Relaxed structures: TaNiSi

Films of TaNiSi with (10-11) faces were cut to different thicknesses. Each has the bulk's composition, and bare surfaces. Indices refer to the conventional cell of the ordered crystal (R-3m). The in-plane lattice was held at the bulk's, and all atoms relaxed.

The (10-11) surface of TaNiSi (R-3m), 6.6 Å film, relaxed in r2SCAN:
12
Lattice="7.3146 0.0047 0 -1.023 3.7262 0 0 0 18.7562" pbc="T T F"
Si 1.021 0.28 6.632
Ni 5.03 3.385 6.885
Ta 2.222 2.614 7.296
Ta 4.758 1.306 8.117
Ni 2.122 0.583 8.705
Si 6.182 3.701 8.861
Si 1.136 2.315 9.896
Ni 6.219 1.708 10.051
Ta 3.584 0.984 10.639
Ta 5.096 3.403 11.46
Ni 2.288 2.632 11.871
Si 0.006 2.005 12.124

The (10-11) surface of TaNiSi (R-3m), 6.6 Å film, relaxed in PBEsol:
12
Lattice="7.2799 0.0005 0 -1.0203 3.7163 0 0 0 18.7562" pbc="T T F"
Si 1.022 0.281 6.63
Ni 5.01 3.374 6.886
Ta 2.238 2.613 7.312
Ta 4.729 1.298 8.112
Ni 2.122 0.583 8.702
Si 6.146 3.686 8.866
Si 1.134 2.31 9.89
Ni 6.179 1.696 10.054
Ta 3.572 0.981 10.644
Ta 5.042 3.383 11.445
Ni 2.27 2.621 11.87
Si -0.001 1.998 12.127

The (10-11) surface of TaNiSi (R-3m), 9.9 Å film, relaxed in r2SCAN:
18
Lattice="7.3146 0.0047 0 -1.023 3.7262 0 0 0 22.052" pbc="T T F"
Si 0.968 0.266 6.601
Ni 4.98 3.371 6.903
Ta 2.193 2.605 7.224
Ta 4.727 1.298 8.165
Ni 2.124 0.583 8.639
Si 6.168 3.697 8.863
Si 1.132 2.314 9.833
Ni 6.219 1.707 10.104
Ta 3.437 0.944 10.69
Ta 4.906 3.35 11.362
Ni 2.124 2.587 11.948
Si -0.103 1.975 12.219
Si 2.175 0.597 13.189
Ni 6.219 3.711 13.413
Ta 3.616 2.996 13.887
Ta 6.15 1.689 14.828
Ni 3.363 0.923 15.149
Si 1.084 0.298 15.451

The (10-11) surface of TaNiSi (R-3m), 9.9 Å film, relaxed in PBEsol:
18
Lattice="7.2799 0.0005 0 -1.0203 3.7163 0 0 0 22.052" pbc="T T F"
Si 0.974 0.267 6.607
Ni 4.965 3.361 6.906
Ta 2.218 2.607 7.247
Ta 4.705 1.292 8.167
Ni 2.122 0.583 8.645
Si 6.134 3.682 8.871
Si 1.134 2.31 9.834
Ni 6.185 1.698 10.107
Ta 3.432 0.942 10.695
Ta 4.868 3.335 11.357
Ni 2.116 2.579 11.945
Si -0.113 1.967 12.217
Si 2.166 0.595 13.181
Ni 6.179 3.695 13.407
Ta 3.596 2.986 13.884
Ta 6.083 1.67 14.805
Ni 3.335 0.916 15.146
Si 1.068 0.293 15.445

The (10-11) surface of TaNiSi (R-3m), 13.2 Å film, relaxed in r2SCAN:
24
Lattice="7.3146 0.0047 0 -1.023 3.7262 0 0 0 25.3477" pbc="T T F"
Si 0.938 0.258 6.599
Ni 4.96 3.365 6.9
Ta 2.176 2.601 7.212
Ta 4.717 1.295 8.151
Ni 2.103 0.577 8.625
Si 6.146 3.691 8.876
Si 1.111 2.309 9.817
Ni 6.2 1.702 10.102
Ta 3.432 0.942 10.659
Ta 4.889 3.346 11.398
Ni 2.115 2.584 11.916
Si -0.111 1.973 12.197
Si 2.164 0.594 13.151
Ni 6.229 3.714 13.431
Ta 3.455 2.952 13.949
Ta 5.935 1.629 14.689
Ni 3.167 0.869 15.246
Si 0.942 0.259 15.531
Si 2.198 2.607 16.472
Ni -0.051 1.99 16.723
Ta 4.651 1.277 17.196
Ta 6.168 3.697 18.136
Ni 3.384 2.933 18.447
Si 1.114 2.309 18.749

The (10-11) surface of TaNiSi (R-3m), 13.2 Å film, relaxed in PBEsol:
24
Lattice="7.2799 0.0005 0 -1.0203 3.7163 0 0 0 25.3477" pbc="T T F"
Si 0.947 0.26 6.606
Ni 4.951 3.357 6.904
Ta 2.205 2.604 7.244
Ta 4.692 1.288 8.154
Ni 2.096 0.576 8.637
Si 6.109 3.675 8.887
Si 1.108 2.302 9.824
Ni 6.158 1.691 10.11
Ta 3.425 0.94 10.666
Ta 4.848 3.329 11.408
Ni 2.104 2.576 11.918
Si -0.121 1.965 12.2
Si 2.162 0.594 13.148
Ni 6.197 3.7 13.43
Ta 3.453 2.946 13.94
Ta 5.897 1.619 14.681
Ni 3.163 0.868 15.238
Si 0.934 0.256 15.524
Si 2.192 2.6 16.461
Ni -0.055 1.983 16.711
Ta 4.629 1.271 17.194
Ta 6.096 3.672 18.104
Ni 3.35 2.918 18.444
Si 1.094 2.299 18.741
